Computed properties of Sc4SbS2 (Cmcm)

The starting structure is a calculated one from the Open Quantum Materials Database.

Our DFT code relaxed the cell in r2SCAN, with our DFT code's soft PAW datasets, plane waves to 500 eV, Gaussian smearing of 0.1 eV. A copy was also relaxed with the hybrid HSE06 (our DFT code), PBEsol (our DFT code) and the machine-learned potential PET-OMAD-S.

Computing times, on virtual CPUs of a shared AMD EPYC server
Method | k-points | One run
r2SCAN (our DFT code) | 8×8×3 | 84 s on 1 CPU
r2SCAN (VASP) | 8×8×3 | not given
PBEsol (our DFT code) | 8×8×3 | 64 s on 1 CPU
r2SCAN+SOC (our DFT code) | 8×8×3 | 83 s on 4 CPUs
mBEEF (VASP) | 8×8×3 | not given
HISS (our DFT code) | 8×8×3 | 47 s on 12 CPUs
HSE06 (our DFT code) | 8×8×3 | 41 s on 12 CPUs
PET-OMAD-S | n/a | under 1 s on 1 CPU
One run is the wall time to compute the 14-atom cell from scratch, at fixed geometry with those k-points, plus any analysis of its bands, orbitals and charges, which differs between methods.

The formation energy's elemental references include the S8 molecule. HSE06 tends to make a metal's bands too wide and its moments too large, so a GGA is often nearer to measurement. The density of states is a broadened average over interpolated bands, and can be 20% or more from the value at the Fermi level itself.

data_Sc4SbS2
_symmetry_space_group_name_H-M 'Cmcm'
_symmetry_Int_Tables_number 63
_cell_length_a 3.812
_cell_length_b 12.127
_cell_length_c 12.365
_cell_angle_alpha 90
_cell_angle_beta 90
_cell_angle_gamma 90
loop_
_atom_site_label
_atom_site_fract_x
_atom_site_fract_y
_atom_site_fract_z
S1 0 0.633 0.0582
Sc1 0 0 0
Sc2 0 0.5706 0.25
Sc3 0 0.2631 0.1165
Sb1 0 0.1077 0.75

Property | r2SCAN | HSE06 | PBEsol | PET-OMAD-S
Formation energy (eV/atom) | −1.615 | −1.561 | −1.522 | −1.518
Volume per atom (Å³) | 20.42 | 20.21 | 19.72 | 19.69
Bulk modulus (GPa) | n/a | n/a | 94 | 88
Density of states within 0.4 eV of E_F (states/eV per atom) | 0.55 | 0.40 | 0.59 | n/a
Shear modulus (GPa) | n/a | n/a | 46 | 43
Debye temperature from elasticity (K) | n/a | n/a | 396 | 384
Highest phonon at Γ (cm⁻¹) | n/a | n/a | 406 | 403

It has no band gap in r2SCAN, and the states at the Fermi level are mainly Sc d. It has none in HISS or HSE06 either.

At 0 K, PBEsol finds no imaginary vibration at the zone centre.